Relaxed structures: Ca2OsH6

Biaxial strain was applied to Ca2OsH6 in the (110) plane. Positive strain is tensile. Indices refer to the conventional cell of the ordered crystal (Fm-3m). The atoms and the rest of the lattice relaxed, so that the only stress is the imposed one.

Ca2OsH6 (Fm-3m), relaxed in PBE (VASP):
{"group": "Fm-3m", "cell": {"a": 7.24}, "sites": [["Ca", "8c", 0.25, 0.25, 0.25], ["H", "24e", 0, 0, 0.2385], ["Os", "4a", 0, 0, 0]]}

Ca2OsH6 (Fm-3m), relaxed in r2SCAN (VASP):
{"group": "Fm-3m", "cell": {"a": 7.221}, "sites": [["Ca", "8c", 0.25, 0.25, 0.25], ["H", "24e", 0, 0, 0.2378], ["Os", "4a", 0, 0, 0]]}

Ca2OsH6 (Fm-3m), -1% biaxial strain in the (110) plane, relaxed in PBEsol (GPAW):
{"group": "Immm", "cell": {"a": 5.003, "b": 5.084, "c": 7.076}, "sites": [["Ca", "4j", 0, 0.5, 0.2492], ["H", "4i", 0, 0, 0.2423], ["H", "8n", 0.2415, 0.2392, 0], ["Os", "2a", 0, 0, 0]]}

Ca2OsH6 (Fm-3m), -1% biaxial strain in the (110) plane, relaxed in r2SCAN (VASP):
{"group": "Immm", "cell": {"a": 5.055, "b": 5.137, "c": 7.149}, "sites": [["Ca", "4j", 0, 0.5, 0.249], ["H", "4i", 0, 0, 0.24], ["H", "8n", 0.2392, 0.2371, 0], ["Os", "2a", 0, 0, 0]]}

Ca2OsH6 (Fm-3m), -1% biaxial strain in the (110) plane, relaxed in PBE (SIESTA):
{"group": "Immm", "cell": {"a": 5.083, "b": 5.164, "c": 7.188}, "sites": [["Ca", "4j", 0, 0.5, 0.2493], ["H", "4i", 0, 0, 0.2402], ["H", "8n", 0.2394, 0.2373, 0], ["Os", "2a", 0, 0, 0]]}

Ca2OsH6 (Fm-3m), +1% biaxial strain in the (110) plane, relaxed in PBEsol (GPAW):
{"group": "Immm", "cell": {"a": 5.026, "b": 5.104, "c": 7.219}, "sites": [["Ca", "4j", 0, 0.5, 0.2493], ["H", "4i", 0, 0, 0.2378], ["H", "8n", 0.2407, 0.2384, 0], ["Os", "2a", 0, 0, 0]]}

Ca2OsH6 (Fm-3m), +1% biaxial strain in the (110) plane, relaxed in r2SCAN (VASP):
{"group": "Immm", "cell": {"a": 5.078, "b": 5.157, "c": 7.293}, "sites": [["Ca", "4j", 0, 0.5, 0.2492], ["H", "4i", 0, 0, 0.2356], ["H", "8n", 0.2385, 0.2363, 0], ["Os", "2a", 0, 0, 0]]}

Ca2OsH6 (Fm-3m), +1% biaxial strain in the (110) plane, relaxed in PBE (SIESTA):
{"group": "Immm", "cell": {"a": 5.107, "b": 5.186, "c": 7.333}, "sites": [["Ca", "4j", 0, 0.5, 0.2494], ["H", "4i", 0, 0, 0.2358], ["H", "8n", 0.2387, 0.2365, 0], ["Os", "2a", 0, 0, 0]]}

Ca2OsH6 (Fm-3m), +2% biaxial strain in the (110) plane, relaxed in PBEsol (GPAW):
{"group": "Immm", "cell": {"a": 4.999, "b": 5.155, "c": 7.29}, "sites": [["Ca", "4j", 0, 0.5, 0.2487], ["H", "4i", 0, 0, 0.2355], ["H", "8n", 0.2415, 0.2369, 0], ["Os", "2a", 0, 0, 0]]}

Ca2OsH6 (Fm-3m), +2% biaxial strain in the (110) plane, relaxed in PBE (VASP):
{"group": "Immm", "cell": {"a": 5.064, "b": 5.222, "c": 7.385}, "sites": [["Ca", "4j", 0, 0.5, 0.2489], ["H", "4i", 0, 0, 0.2341], ["H", "8n", 0.2398, 0.2355, 0], ["Os", "2a", 0, 0, 0]]}

Ca2OsH6 (Fm-3m), +2% biaxial strain in the (110) plane, relaxed in r2SCAN (VASP):
{"group": "Immm", "cell": {"a": 5.053, "b": 5.208, "c": 7.365}, "sites": [["Ca", "4j", 0, 0.5, 0.2489], ["H", "4i", 0, 0, 0.2335], ["H", "8n", 0.2389, 0.235, 0], ["Os", "2a", 0, 0, 0]]}

Ca2OsH6 (Fm-3m), +2% biaxial strain in the (110) plane, other dimensions held, relaxed in PBEsol (GPAW):
{"group": "Immm", "cell": {"a": 5.054, "b": 5.155, "c": 7.29}, "sites": [["Ca", "4j", 0, 0.5, 0.2492], ["H", "4i", 0, 0, 0.2356], ["H", "8n", 0.2394, 0.2365, 0], ["Os", "2a", 0, 0, 0]]}

Ca2OsH6 (Fm-3m), +2% biaxial strain in the (110) plane, other dimensions held, relaxed in r2SCAN (VASP):
{"group": "Immm", "cell": {"a": 5.106, "b": 5.208, "c": 7.365}, "sites": [["Ca", "4j", 0, 0.5, 0.2494], ["H", "4i", 0, 0, 0.2336], ["H", "8n", 0.2371, 0.2345, 0], ["Os", "2a", 0, 0, 0]]}

Ca2OsH6 (Fm-3m), +2% biaxial strain in the (110) plane, other dimensions held, relaxed in PBE (SIESTA):
{"group": "Immm", "cell": {"a": 5.134, "b": 5.237, "c": 7.406}, "sites": [["Ca", "4j", 0, 0.5, 0.2495], ["H", "4i", 0, 0, 0.2338], ["H", "8n", 0.2374, 0.2347, 0], ["Os", "2a", 0, 0, 0]]}
